AlInGaTe3 (C2/m)

This crystal was built from In2GaTe3 (C2/m; itself made from InTe by substitution) by replacing 50% of the In by Al in an ordered pattern.

The geometry is from r2SCAN (VASP, 450 eV cutoff) under symmetry constraints. Single-point runs followed with all-electron LDA (FLEUR). Values from PBEsol (GPAW) and the machine-learned potential PET-OMat-S follow a separate relaxation.

Computing times, on virtual CPUs of a shared Intel Xeon server
Method | k-points | One run
r2SCAN (VASP) | 7×7×7 | not given
PBEsol (GPAW) | 7×7×7 | 6.4 min on 8 CPUs
LDA (FLEUR) | 7×7×7 | not given
SCAN (VASP) | 7×7×7 | not given
PET-OMat-S | n/a | under 1 s on 1 CPU
One run is the wall time to compute the 12-atom cell from scratch, at fixed geometry with those k-points, plus any analysis of its bands, orbitals and charges, which differs between methods.

A machine-learned potential finds that this structure, once disturbed, distorts and gains at least 9 meV per atom. The density of states is a broadened average over interpolated bands, and can be 20% or more from the value at the Fermi level itself.

Formation energy (eV/atom): r2SCAN gives −0.286, PBEsol gives −0.255, PET-OMat-S gives −0.255
Volume per atom (Å³): r2SCAN gives 27.23, PBEsol gives 25.97, PET-OMat-S gives 27.82
Bulk modulus (GPa): PET-OMat-S gives 34
Density of states within 0.4 eV of E_F (states/eV per atom): r2SCAN gives 0.35, PBEsol gives 0.40, LDA gives 0.39

It has no band gap in r2SCAN.

At 0 K, PET-OMat-S finds it unstable, with imaginary vibration at the zone centre (down to 97i cm⁻¹).

The crystal is monoclinic (C2/m). Its primitive cell in fractional coordinates:
a, b, c = 4.165, 7.418, 11.35 Å; α, β, γ = 78.4°, 100.57°, 106.3°
Ga 0.6611 0.2422 0.08
Ga 0.3389 0.7578 0.92
In 0.3279 0.2451 0.4107
In 0.6721 0.7549 0.5893
Al 0.0062 0.2526 0.7599
Al 0.9938 0.7474 0.2401
Te 0 0 0
Te 0.351 0.025 0.6771
Te 0 0.5 0.5
Te 0.649 0.975 0.3229
Te 0.348 0.5262 0.1697
Te 0.652 0.4738 0.8303